Relaxed structures: InAl3As4

Biaxial strain was applied to InAl3As4 in the (0001) plane. Positive strain is tensile. Indices refer to the conventional cell of the ordered crystal (R3m). On the cubic axes of the simpler crystal in which Al and In aren't told apart, (0001) is of the type {111}. The atoms and the rest of the lattice relaxed, so that the only stress is the imposed one.

InAl3As4 (R3m), relaxed in PBE (VASP):
{"group": "R3m", "cell": {"a": 4.131, "c": 40.54}, "sites": [["Al", "3a", 0, 0, 0.0025], ["Al", "3a", 0, 0, 0.4976], ["Al", "3a", 0, 0, 0.75], ["As", "3a", 0, 0, 0.1837], ["As", "3a", 0, 0, 0.4363], ["As", "3a", 0, 0, 0.6887], ["As", "3a", 0, 0, 0.9417], ["In", "3a", 0, 0, 0.2495]]}

InAl3As4 (R3m), -1.6% biaxial strain in the (0001) plane, relaxed in PBE (VASP):
{"group": "R3m", "cell": {"a": 4.064, "c": 40.875}, "sites": [["Al", "3a", 0, 0, 0.0023], ["Al", "3a", 0, 0, 0.4974], ["Al", "3a", 0, 0, 0.7498], ["As", "3a", 0, 0, 0.1839], ["As", "3a", 0, 0, 0.4366], ["As", "3a", 0, 0, 0.689], ["As", "3a", 0, 0, 0.942], ["In", "3a", 0, 0, 0.249]]}

InAl3As4 (R3m), -0.8% biaxial strain in the (0001) plane, relaxed in PBE (VASP):
{"group": "R3m", "cell": {"a": 4.097, "c": 40.705}, "sites": [["Al", "3a", 0, 0, 0.2501], ["Al", "3a", 0, 0, 0.5025], ["Al", "3a", 0, 0, 0.9976], ["As", "3a", 0, 0, 0.0581], ["As", "3a", 0, 0, 0.3112], ["As", "3a", 0, 0, 0.5636], ["As", "3a", 0, 0, 0.8162], ["In", "3a", 0, 0, 0.7507]]}

InAl3As4 (R3m), +0.8% biaxial strain in the (0001) plane, relaxed in PBE (VASP):
{"group": "R3m", "cell": {"a": 4.164, "c": 40.379}, "sites": [["Al", "3a", 0, 0, 0.0026], ["Al", "3a", 0, 0, 0.4978], ["Al", "3a", 0, 0, 0.7501], ["As", "3a", 0, 0, 0.1836], ["As", "3a", 0, 0, 0.4362], ["As", "3a", 0, 0, 0.6885], ["As", "3a", 0, 0, 0.9415], ["In", "3a", 0, 0, 0.2497]]}

InAl3As4 (R3m), +1.6% biaxial strain in the (0001) plane, relaxed in PBE (VASP):
{"group": "R3m", "cell": {"a": 4.197, "c": 40.223}, "sites": [["Al", "3a", 0, 0, 0.0027], ["Al", "3a", 0, 0, 0.4979], ["Al", "3a", 0, 0, 0.7502], ["As", "3a", 0, 0, 0.1835], ["As", "3a", 0, 0, 0.4361], ["As", "3a", 0, 0, 0.6884], ["As", "3a", 0, 0, 0.9413], ["In", "3a", 0, 0, 0.2499]]}

InAl3As4 (R3m), +1.6% biaxial strain in the (0001) plane, other dimensions held, relaxed in PBE (VASP):
{"group": "R3m", "cell": {"a": 4.197, "c": 40.54}, "sites": [["Al", "3a", 0, 0, 0.0026], ["Al", "3a", 0, 0, 0.4978], ["Al", "3a", 0, 0, 0.7501], ["As", "3a", 0, 0, 0.1836], ["As", "3a", 0, 0, 0.4362], ["As", "3a", 0, 0, 0.6885], ["As", "3a", 0, 0, 0.9414], ["In", "3a", 0, 0, 0.2498]]}
